Relaxed structures: GeSiN2O

In GeSiN2O, one O atom in 6 (next to 2 Ge) was replaced by F or Cl. All runs used one cell of 30 atoms, in which the atoms and the lattice relaxed.

F substituting for O (next to 2 Ge) in GeSiN2O (Cm), 1 in 6, spin-polarized, relaxed in PBE (GPAW):
30
Lattice="2.8792 4.6576 -5.0772 2.8792 -4.6576 -5.0772 -5.6615 0 -5.0224" pbc="T T T"
N -0.734 -1.925 -12.095
N -0.734 1.925 -12.095
F 1.719 0 -11.588
Ge 0.93 -1.804 -11.278
Ge 0.93 1.804 -11.278
Ge -1.96 -3.009 -11.226
Ge -1.96 3.009 -11.226
N 0.66 -2.201 -9.465
N 0.66 2.201 -9.465
N -2.175 -2.517 -9.438
N -2.175 2.517 -9.438
O -0.98 0 -9.254
O 4.678 0 -9.108
Si -0.835 -1.585 -8.781
Si -0.835 1.585 -8.781
N -0.75 -1.696 -7.051
N -0.75 1.696 -7.051
N 2.066 -2.783 -7.039
N 2.066 2.783 -7.039
O -4.186 0 -6.391
O 1.646 0 -6.373
Ge 0.893 -1.618 -6.195
Ge 0.893 1.618 -6.195
N 0.631 -2.146 -4.42
N 0.631 2.146 -4.42
O -1.007 0 -4.034
Si 1.962 -3.036 -3.698
Si -0.872 -1.608 -3.671
Si -0.872 1.608 -3.671
Si 1.962 3.036 -3.698

Cl substituting for O (next to 2 Ge) in GeSiN2O (Cm), 1 in 6, spin-polarized, relaxed in PBE (GPAW):
30
Lattice="2.8892 4.7219 -5.0833 2.8892 -4.7219 -5.0833 -5.6547 0 -5.0134" pbc="T T T"
N -0.731 -2.012 -12.098
N -0.731 2.012 -12.098
Cl 2.029 0 -11.588
Ge -1.982 -3.056 -11.207
Ge -1.982 3.056 -11.207
N 0.637 -2.318 -9.473
N 0.637 2.318 -9.473
N -2.185 -2.521 -9.426
O -0.901 0 -9.393
N -2.185 2.521 -9.426
O 4.716 0 -9.058
Si -0.818 -1.567 -8.826
Si -0.818 1.567 -8.826
N -0.733 -1.532 -7.085
N -0.733 1.532 -7.085
N 2.047 -2.795 -7.04
N 2.047 2.795 -7.04
O -4.24 0 -6.333
O 1.73 0 -6.265
Ge -1.949 -2.674 -6.221
Ge 0.904 -1.593 -6.194
Ge 0.904 1.593 -6.194
Ge -1.949 2.674 -6.221
N 0.609 -2.195 -4.434
N 0.609 2.195 -4.434
O -0.939 0 -3.991
Si 1.95 -3.072 -3.696
Si -0.875 -1.621 -3.658
Si -0.875 1.621 -3.658
Si 1.95 3.072 -3.696
